Orthorhombic LaYMn4Si4 from first principles

This crystal was modelled from YCu2Si2 (I4/mmm) by replacing 50% of the Y by La in an ordered pattern, then replacing Cu by Mn.

How was it computed?
The geometry is from r2SCAN (our DFT code, 500 eV cutoff) under symmetry constraints. Values from the hybrid HSE06 (our DFT code), PBEsol (our DFT code) and the machine-learned potential PET-OMat-S follow a separate relaxation.

Computing times, on virtual CPUs of a shared AMD EPYC server
Method | k-points | One run
r2SCAN (our DFT code) | 7×6×7 | 3 min on 1 CPU
r2SCAN (VASP) | 7×6×7 | not given
PBEsol (our DFT code) | 7×6×7 | 88 s on 1 CPU
r2SCAN+rVV10 (our DFT code) | 7×6×7 | 1.9 min on 1 CPU
mBEEF (VASP) | 7×6×7 | not given
HISS (our DFT code) | 7×6×7 | 73 s on 16 CPUs
HSE06 (our DFT code) | 7×6×7 | 1.8 min on 16 CPUs
PET-OMat-S | n/a | under 1 s on 1 CPU
PBEsol+DMFT (w2dynamics) | 8×6×8 | not given
One run is the wall time to compute the 10-atom cell from scratch, at fixed geometry with those k-points, plus any analysis of its bands, orbitals and charges, which differs between methods. DMFT's k-points and times are for primitive cells, which can have fewer atoms, and one run covers its bands and all the iterations of its loop.

r2SCAN tends to overstate a metal's moments. The formation energy's elemental references include antiferromagnetic fcc Mn. HSE06 tends to make a metal's bands too wide and its moments too large, so a GGA is often nearer to measurement. The density of states is a broadened average over interpolated bands, and can be 20% or more from the value at the Fermi level itself. The spins were started parallel, and another order may lie lower.

Where are the atoms?
The crystal is orthorhombic (Cmmm). Its primitive cell in fractional coordinates:
a, b, c = 5.585, 5.592, 6.004 Å; α, β, γ = 90°, 117.72°, 90°
Si 0.8805 0.5 0.761
Si 0.376 0 0.7521
Si 0.624 0 0.2479
Si 0.1195 0.5 0.239
Mn 0.5 0.2552 0.5
Mn 0 0.7448 0.5
Mn 0 0.2552 0.5
Mn 0.5 0.7448 0.5
La 0 0 0
Y 0.5 0.5 0

What does the calculation predict?
Property | r2SCAN | HSE06 | PBEsol | PET-OMat-S
Formation energy (eV/atom) | −0.574 | n/a | −0.609 | −0.602
Spin moment per atom (μB) | 0.90 | 1.60 | 0.67 | n/a
Volume per atom (Å³) | 16.60 | n/a | 15.79 | 16.35
Bulk modulus (GPa) | n/a | n/a | 132 | 118
Density of states at E_F (states/eV per atom) | 0.57 | 0.29 | 0.56 | n/a
Shear modulus (GPa) | n/a | n/a | 72 | 68
Debye temperature from elasticity (K) | n/a | n/a | 462 | 451
Highest phonon at Γ (cm⁻¹) | n/a | n/a | 398 | 376

It has no band gap in r2SCAN. It has none in HISS or HSE06 either. Dynamical mean-field theory (PBEsol+DMFT in w2dynamics; U = 6 eV and J = 0.76 eV on Mn d; no 4f states) describes the paramagnet at 600 K. Such results depend on U and J. The paramagnet is a bad metal, in which d electrons of Mn scatter too strongly to form quasiparticles, so it has no mass enhancement. It has unscreened d moments of up to 2.2 μB.

What is known of its stability?
At 0 K, PBEsol finds no imaginary vibration at the zone centre.